Relaxed structures: TiSSe

Sheets with different numbers of (0001) layers were taken from layered TiSSe, stacked as in the bulk. Indices refer to the conventional cell of the ordered crystal (R3m). Each sheet stands free in vacuum, and its atoms and in-plane lattice relaxed.

TiSSe (R3m), relaxed in PBE+D3(BJ) (VASP):
{"group": "R3m", "cell": {"a": 3.374, "c": 17.781}, "sites": [["S", "3a", 0, 0, 0.5818], ["Se", "3a", 0, 0, 0.7566], ["Ti", "3a", 0, 0, 0.3279]]}

A sheet of TiSSe (R3m), 2 layers, relaxed in PBE+D3(BJ) (VASP):
6
Lattice="3.3731 0 0 -1.6866 2.9212 0 0 0 22.0335" pbc="T T F"
S 0 1.947 6.449
Ti 1.687 0.974 7.871
Se 0 1.947 9.571
S 1.687 0.974 12.461
Ti 0 0 13.88
Se 1.687 0.974 15.586

A sheet of TiSSe (R3m), 3 layers, relaxed in PBE+D3(BJ) (VASP):
9
Lattice="3.3732 0 0 -1.6866 2.9213 0 0 0 27.9598" pbc="T T F"
S 0 1.948 6.43
Ti 1.687 0.974 7.851
Se 0 1.948 9.55
S 1.687 0.974 12.423
Ti 0 0 13.837
Se 1.687 0.974 15.536
S 0 0 18.408
Ti 0 1.948 19.828
Se 0 0 21.533
